Relaxed structures: Rb2KAu3Bi2

Hydrostatic pressure was applied to Rb2KAu3Bi2. The atoms and the lattice relaxed at each pressure.

Rb2KAu3Bi2 (R-3m), relaxed in PBEsol (our DFT code):
{"group": "R-3m", "cell": {"a": 6.341, "c": 22.19}, "sites": [["Au", "9d", 0, 0.5, 0.5], ["Bi", "6c", 0, 0, 0.2595], ["K", "3a", 0, 0, 0], ["Rb", "6c", 0, 0, 0.4214]]}

Rb2KAu3Bi2 (R-3m), relaxed in HSE12s (our DFT code):
{"group": "R-3m", "cell": {"a": 6.555, "c": 22.428}, "sites": [["Au", "9d", 0, 0.5, 0.5], ["Bi", "6c", 0, 0, 0.2561], ["K", "3a", 0, 0, 0], ["Rb", "6c", 0, 0, 0.4194]]}

Rb2KAu3Bi2 (R-3m), relaxed in vdW-DF-cx (SIESTA):
{"group": "R-3m", "cell": {"a": 6.313, "c": 22.31}, "sites": [["Au", "9d", 0, 0.5, 0.5], ["Bi", "6c", 0, 0, 0.2631], ["K", "3a", 0, 0, 0], ["Rb", "6c", 0, 0, 0.4219]]}

Rb2KAu3Bi2 (R-3m), at 1 GPa, relaxed in PBEsol (our DFT code):
{"group": "R-3m", "cell": {"a": 6.23, "c": 21.955}, "sites": [["Au", "9d", 0, 0.5, 0.5], ["Bi", "6c", 0, 0, 0.2618], ["K", "3a", 0, 0, 0], ["Rb", "6c", 0, 0, 0.4217]]}

Rb2KAu3Bi2 (R-3m), at 1 GPa, relaxed in r2SCAN (our DFT code):
{"group": "R-3m", "cell": {"a": 6.363, "c": 22.05}, "sites": [["Au", "9d", 0, 0.5, 0.5], ["Bi", "6c", 0, 0, 0.2603], ["K", "3a", 0, 0, 0], ["Rb", "6c", 0, 0, 0.4218]]}

Rb2KAu3Bi2 (R-3m), at 1 GPa, relaxed in HSE06 (our DFT code):
{"group": "R-3m", "cell": {"a": 6.412, "c": 22.163}, "sites": [["Au", "9d", 0, 0.5, 0.5], ["Bi", "6c", 0, 0, 0.2588], ["K", "3a", 0, 0, 0], ["Rb", "6c", 0, 0, 0.4201]]}

Rb2KAu3Bi2 (R-3m), at 1 GPa, relaxed in vdW-DF-cx (SIESTA):
{"group": "R-3m", "cell": {"a": 6.227, "c": 22.079}, "sites": [["Au", "9d", 0, 0.5, 0.5], ["Bi", "6c", 0, 0, 0.265], ["K", "3a", 0, 0, 0], ["Rb", "6c", 0, 0, 0.4222]]}

Rb2KAu3Bi2 (R-3m), at 2 GPa, relaxed in PBEsol (our DFT code):
{"group": "R-3m", "cell": {"a": 6.144, "c": 21.764}, "sites": [["Au", "9d", 0, 0.5, 0.5], ["Bi", "6c", 0, 0, 0.2636], ["K", "3a", 0, 0, 0], ["Rb", "6c", 0, 0, 0.4219]]}

Rb2KAu3Bi2 (R-3m), at 2 GPa, relaxed in r2SCAN (our DFT code):
{"group": "R-3m", "cell": {"a": 6.267, "c": 21.87}, "sites": [["Au", "9d", 0, 0.5, 0.5], ["Bi", "6c", 0, 0, 0.2621], ["K", "3a", 0, 0, 0], ["Rb", "6c", 0, 0, 0.422]]}

Rb2KAu3Bi2 (R-3m), at 2 GPa, relaxed in vdW-DF-cx (SIESTA):
{"group": "R-3m", "cell": {"a": 6.146, "c": 21.903}, "sites": [["Au", "9d", 0, 0.5, 0.5], ["Bi", "6c", 0, 0, 0.2666], ["K", "3a", 0, 0, 0], ["Rb", "6c", 0, 0, 0.4226]]}

Rb2KAu3Bi2 (R-3m), at 3 GPa, relaxed in PBEsol (our DFT code):
{"group": "R-3m", "cell": {"a": 6.073, "c": 21.598}, "sites": [["Au", "9d", 0, 0.5, 0.5], ["Bi", "6c", 0, 0, 0.2652], ["K", "3a", 0, 0, 0], ["Rb", "6c", 0, 0, 0.4222]]}

Rb2KAu3Bi2 (R-3m), at 3 GPa, relaxed in r2SCAN (our DFT code):
{"group": "R-3m", "cell": {"a": 6.189, "c": 21.717}, "sites": [["Au", "9d", 0, 0.5, 0.5], ["Bi", "6c", 0, 0, 0.2636], ["K", "3a", 0, 0, 0], ["Rb", "6c", 0, 0, 0.4222]]}

Rb2KAu3Bi2 (R-3m), at 3 GPa, relaxed in HSE06 (our DFT code):
{"group": "R-3m", "cell": {"a": 6.222, "c": 21.798}, "sites": [["Au", "9d", 0, 0.5, 0.5], ["Bi", "6c", 0, 0, 0.2624], ["K", "3a", 0, 0, 0], ["Rb", "6c", 0, 0, 0.4207]]}

Rb2KAu3Bi2 (R-3m), at 3 GPa, relaxed in HSE12s (our DFT code):
{"group": "R-3m", "cell": {"a": 6.224, "c": 21.818}, "sites": [["Au", "9d", 0, 0.5, 0.5], ["Bi", "6c", 0, 0, 0.2621], ["K", "3a", 0, 0, 0], ["Rb", "6c", 0, 0, 0.4205]]}

Rb2KAu3Bi2 (R-3m), at 3 GPa, relaxed in vdW-DF-cx (SIESTA):
{"group": "R-3m", "cell": {"a": 6.083, "c": 21.742}, "sites": [["Au", "9d", 0, 0.5, 0.5], ["Bi", "6c", 0, 0, 0.2679], ["K", "3a", 0, 0, 0], ["Rb", "6c", 0, 0, 0.4229]]}
